Computed properties of Ni4FeAl5 (P4/mmm)

This crystal was built from Mn4FeAl5 (P4/mmm) by replacing Mn by Ti, then replacing Ti by Ni.

How was it computed?
VASP relaxed the cell in PBEsol, with PBE PAW potentials (Al, Fe, Ni), a 500 eV cutoff, Gaussian smearing of 0.1 eV. A copy was also relaxed with the machine-learned potential MACE-MPA-0.

Computing times, on virtual CPUs of a shared Intel Xeon server
Method | k-points | One run
PBEsol (VASP) | 12×12×2 | not given
r2SCAN (VASP) | 12×12×2 | not given
MACE-MPA-0 | n/a | under 1 s on 1 CPU
PBEsol+DMFT (w2dynamics) | 12×12×2 | 16 min on 8 CPUs
One run is the wall time to compute the 10-atom cell from scratch, at fixed geometry with those k-points, plus any analysis of its bands, orbitals and charges, which differs between methods. DMFT's k-points and times are for primitive cells, which can have fewer atoms, and one run covers its bands and all the iterations of its loop.

The cell's proportions changed by 34% as it relaxed. The properties listed below are for a state with no moment on Fe or Ni. Optical values are for the mean permittivity over polarisations, from direct transitions, broadened by 0.1 eV or more, and lack excitons, local fields and phonons. They have a k-mesh of their own (18×18×4), which can leave them a few per cent off. Free electrons have Gaussian fillings of 0.2 eV here, and an assumed damping of 0.1 eV. In tests on known metals, the reflectance of orange or red light was typically 5 points off, but up to 30 in coloured ones such as copper and gold. In tests on known crystals, the index and extinction at 193 nm were typically 0.1 off, and at times 0.6. The density of states is a broadened average over interpolated bands, and can be 20% or more from the value at the Fermi level itself.

Where are the atoms?
Tetragonal, P4/mmm (No. 123), with a = 2.862 Å, c = 14.248 Å
Al 1d (1/2, 1/2, 1/2), 2h (1/2, 1/2, 0.0957), 2h (1/2, 1/2, 0.2988)
Ni 2g (0, 0, 0.1988), 2g (0, 0, 0.3980)
Fe 1a (0, 0, 0)

What does the calculation predict?
Property | PBEsol | MACE-MPA-0
Formation energy (eV/atom) | −0.627 | −0.598
Volume per atom (Å³) | 11.67 | 11.93
Reflectance at 589 nm (%) | 42.9 | n/a
Refractive index at 589 nm | 2.18 | n/a
Extinction coefficient at 193 nm | 2.41 | n/a
Bulk modulus (GPa) | n/a | 172
Density of states at E_F (states/eV per atom) | 0.50 | n/a

It has no band gap in PBEsol, and the states at the Fermi level are mainly Ni d and Fe d. Dynamical mean-field theory (PBEsol+DMFT in w2dynamics; U = 6.6 eV and J = 0.82 eV on Fe d; U = 8.5 eV and J = 0.93 eV on Ni d) describes the paramagnet at 600 K. Such results depend on U and J. The paramagnet is a Fermi liquid. It has a mass enhancement of 1.3 and no large unscreened d moment.

What is known of its stability?
At 0 K, MACE-MPA-0 finds no imaginary vibration in a supercell of 40 atoms.